Crystal record: Co2NiCuAl4 (Amm2)

The starting structure is that of NiAl (Pm-3m), with 1/2 of the Ni replaced by Co and 1/4 of the Ni replaced by Cu in one ordered arrangement.

How was it computed?
We optimised the atoms and lattice with plane-wave r2SCAN, keeping the symmetry. For comparison we relaxed it with the hybrid HSE06, PBEsol and the machine-learned potential PET-OMat-S.

Computing times, on virtual CPUs of a shared AMD EPYC server
Method | k-points | One run
r2SCAN | 10×9×9 | 2.7 min on 1 CPU
PBEsol | 10×9×9 | 1.7 min on 1 CPU
r2SCAN+rVV10 | 10×9×9 | 1.7 min on 1 CPU
HSE06 | 8×7×7 | 2.5 min on 4 CPUs
PET-OMat-S | n/a | under 1 s on 1 CPU
One run is the wall time to compute the 8-atom cell from scratch, at fixed geometry with those k-points, plus any analysis of its bands, orbitals and charges, which differs between methods.

The properties listed below are for a state with no moment on Co or Ni. HSE06 tends to make a metal's bands too wide and its moments too large, so a GGA is often nearer to measurement. The density of states is a broadened average over interpolated bands, and can be 20% or more from the value at the Fermi level itself.

Where are the atoms?
The crystal is orthorhombic (Amm2). Its primitive cell in extended XYZ format, in Å:
8
Lattice="4.0804 0 0 0 2.8113 4.1059 0 -2.8113 4.1059" pbc="T T T"
Al 0 1.407 2.067
Al 0 -1.407 2.067
Al 2.04 1.385 4.092
Al 2.04 -1.385 4.092
Co 0 0 4.09
Co 2.04 0 2.078
Ni 2.04 0 6.086
Cu 0 0 0.062

What does the calculation predict?
Property | r2SCAN | HSE06 | PBEsol | PET-OMat-S
Formation energy (eV/atom) | −0.474 | −0.409 | −0.517 | −0.503
Volume per atom (Å³) | 11.78 | 11.75 | 11.76 | 12.11
Bulk modulus (GPa) | 176 | n/a | 172 | 154
Density of states at E_F (states/eV per atom) | 0.46 | 0.22 | 0.50 | n/a
Shear modulus (GPa) | 90 | n/a | 83 | 73
Debye temperature from elasticity (K) | 558 | n/a | 537 | 505
Highest phonon at Γ (cm⁻¹) | n/a | n/a | 382 | 368

It has no band gap in r2SCAN. It has none in HSE06 either. The force field EAM has no result, as it relaxes the crystal to another structure.

What is known of its stability?
At 0 K, PBEsol finds no imaginary vibration at the zone centre.